Orthorhombic Sc2ZnSe from first principles

Sc2ZnSe was derived from Sc2CuS (Cmcm) by replacing Cu by Zn, then replacing S by Se.

Method
r2SCAN: meta-GGA DFT (VASP), gave the structure
PBEsol: plane-wave DFT (VASP), relaxed for itself
PET-MAD-S 1.6: machine-learned potential, relaxed for itself

Computing times, on virtual CPUs of a shared Intel Xeon server
Method | k-points | One run
r2SCAN (VASP) | 11×11×11 | not given
r2SCAN (GPAW) | 11×11×11 | 52 min on 8 CPUs
PBEsol (VASP) | 11×11×11 | not given
PET-MAD-S 1.6 | n/a | under 1 s on 1 CPU
One run is the wall time to compute the 8-atom cell from scratch, at fixed geometry with those k-points, plus any analysis of its bands, orbitals and charges, which differs between methods.

The density of states is a broadened average over interpolated bands, and can be 20% or more from the value at the Fermi level itself.

Structure
The crystal is orthorhombic, Cmcm (No. 63), with a = 3.824 Å, b = 21.306 Å, c = 3.915 Å. Its sites are Se 4c (0, 0.1929, 3/4); Sc 4c (0, 0.0673, 3/4), 4c (0, 0.6765, 1/4); Zn 4c (0, 0.5404, 1/4).

Properties
Property | Method and value
Formation energy (eV/atom) | r2SCAN gives −1.113, PBEsol gives −1.014, PET-MAD-S 1.6 gives −1.105
Volume per atom (Å³) | r2SCAN gives 19.94, PBEsol gives 19.29, PET-MAD-S 1.6 gives 20.01
Bulk modulus (GPa) | PET-MAD-S 1.6 gives 74
Density of states within 0.4 eV of E_F (states/eV per atom) | r2SCAN gives 0.64, PBEsol gives 0.68

It has no band gap in r2SCAN, and the states at the Fermi level are mainly Sc d.

Stability
At 0 K, PET-MAD-S 1.6 finds no imaginary vibration in a supercell of 32 atoms.